Computed properties of PrNiSi (P4/nmm)

PrNiSi was modelled from PrCoSi (P4/nmm) by replacing Co by Rh, then replacing Rh by Ni.

Method
PBEsol: plane-wave DFT (our DFT code), gave the structure
HSE06: hybrid DFT (our DFT code), at the PBEsol geometry
PBEsol+U: plane-wave DFT (VASP; U = 6 eV on Pr f), at the PBEsol geometry
SevenNet-0: machine-learned potential, relaxed for itself

Computing times, on virtual CPUs of a shared AMD EPYC server
Method | k-points | One run
PBEsol (our DFT code) | 10×10×6 | 86 s on 2 CPUs
PBEsol+U (VASP) | 10×10×6 | not given
HSE06 (our DFT code) | 8×8×5 | 4.9 min on 8 CPUs
SevenNet-0 | n/a | under 1 s on 1 CPU
PBEsol+DMFT (w2dynamics) | 10×10×6 | not given
One run is the wall time to compute the 6-atom cell from scratch, at fixed geometry with those k-points, plus any analysis of its bands, orbitals and charges, which differs between methods. DMFT's k-points and times are for primitive cells, which can have fewer atoms, and one run covers its bands and all the iterations of its loop.

PBEsol: Without U the 4f levels lie too near the Fermi level. HSE06: An open 4f shell can settle in one of several states, which need not be the lowest. PBEsol+U: An open 4f shell can settle in one of several states. HSE06 tends to make a metal's bands too wide and its moments too large, so a GGA is often nearer to measurement. The density of states is a broadened average over interpolated bands, and can be 20% or more from the value at the Fermi level itself. Bulk PrNiSi was computed with parallel spins. At its relaxed geometry under PBEsol, the lower of two antiparallel starts ends within 15 meV per magnetic atom, so the true order is left open.

Properties
Property | Method and value
Formation energy (eV/atom) | PBEsol gives −0.723, SevenNet-0 gives −0.685
Spin moment per atom (μB) | PBEsol gives 0.79, HSE06 gives 0.85, PBEsol+U gives 0.77
Volume per atom (Å³) | PBEsol gives 17.82, SevenNet-0 gives 19.48
Bulk modulus (GPa) | SevenNet-0 gives 48
Density of states at E_F (states/eV per atom) | PBEsol gives 2.46, HSE06 gives 0.55, PBEsol+U gives 0.97

It has no band gap in PBEsol, and the states at the Fermi level are mainly Pr f. It has none in HSE06 either. All-electron PBEsol in the program FLEUR has no result, as it didn't converge within the allowed steps. Dynamical mean-field theory (PBEsol+DMFT in w2dynamics; U = 8.5 eV and J = 0.93 eV on Ni d; no 4f states) describes the paramagnet at 600 K. Such results depend on U and J. The paramagnet is a Fermi liquid. It has a mass enhancement of 1.1 and no large unscreened d moment.

Stability
At 0 K, SevenNet-0 finds no imaginary vibration in a supercell of 48 atoms.

Structure
Tetragonal, P4/nmm (No. 129, origin choice 1), with a = 4.016 Å, c = 6.629 Å
Si 2c (0, 1/2, 0.180)
Ni 2a (0, 0, 0)
Pr 2c (1/2, 0, 0.329)